Cubic Ti3Co20C6 from first principles

The starting structure is that of Nb3Ni20B6 (Fm-3m), with Ni replaced by Co, B replaced by C, and Nb replaced by Ti.

Method
VASP relaxed the atoms and the lattice in PBE, with PBE PAW potentials (C, Ti_pv, Co), a 520 eV cutoff, Gaussian smearing of 0.1 eV and 5×5×5 k-points along the computed cell's own vectors. The spins are collinear and spin–orbit coupling is left out, so no moment has an orbital part. An atom's moment is the part within a sphere round it, so the atoms' moments needn't add up to the cell's. In a test, such moments on V to Ni lay typically 0.2 to 0.4 μB from measured ordered moments. In a test, a search of spin orders like the one below ended with antiparallel spins for three in four known antiferromagnets, and with parallel ones for seven in eight ferromagnets.

Computing times, on virtual CPUs of a shared server
Method | k-points | Work | Runs | Total CPU time
PBE (VASP) | 5×5×5 | 1 cell of 29 atoms, relaxed | 4 | 6.4 h
A total includes any relaxation, mostly from another method's geometry, and further runs for band edges, spin states, other properties or references, whose cells and meshes can differ.

The PBE formation energy is against the pure elements, each relaxed by the same method, and has no fitted corrections. In a test on known compounds, such values lay typically 0.05 eV per atom from measured enthalpies, and over 0.18 in one case of ten. It doesn't show whether the crystal is stable against other compounds.

Results
Property | Method and value
Net spin moment of the 29-atom cell | PBE gives 13.82 μB
Formation energy | PBE gives −0.076 eV/atom
Volume | PBE gives 9.60 Å³ per atom

In PBE the state given has antiparallel spins that don't cancel, and no gap or one of under 0.1 eV. Its spins started with sizes of 2.5 μB on Co. The crystal was first relaxed from a start with parallel spins, and two other patterns of signs were then tried at that geometry. The first state is the one given. The nearest other had antiparallel spins that cancel, and lay 47 meV per atom of Co above it. An order that wasn't tried may lie lower. The relaxation kept the symmetry of the atoms and their starting spins. Any distortions of under 0.02 Å were then averaged out.

Structure
The crystal is cubic (Fm-3m). Its 29-atom cell in extended XYZ format, in Å:
29
Lattice="0 5.1826 5.1826 5.1826 0 5.1826 5.1826 5.1826 0" pbc="T T T"
C 2.811 5.183 5.183
C 7.554 5.183 5.183
C 5.183 2.811 5.183
C 5.183 7.554 5.183
C 5.183 5.183 2.811
C 5.183 5.183 7.554
Ti 2.591 2.591 2.591
Ti 7.774 7.774 7.774
Ti 0 0 0
Co 3.984 3.984 3.984
Co 6.382 6.382 6.382
Co 6.382 6.382 3.984
Co 6.382 3.984 6.382
Co 3.984 3.984 6.382
Co 3.984 6.382 3.984
Co 3.984 6.382 6.382
Co 6.382 3.984 3.984
Co 0 1.763 1.763
Co 0 3.42 3.42
Co 5.183 3.42 1.763
Co 5.183 1.763 3.42
Co 1.763 0 1.763
Co 1.763 5.183 3.42
Co 3.42 0 3.42
Co 3.42 5.183 1.763
Co 1.763 1.763 0
Co 3.42 3.42 0
Co 1.763 3.42 5.183
Co 3.42 1.763 5.183

Spin moments in μB, in the same order of atoms:
PBE: −0.02 −0.02 −0.02 −0.02 −0.02 −0.02 −0.20 −0.20 −0.43 0.27 0.27 0.27 0.27 0.27 0.27 0.27 0.27 1.07 1.07 1.07 1.07 1.07 1.07 1.07 1.07 1.07 1.07 1.07 1.07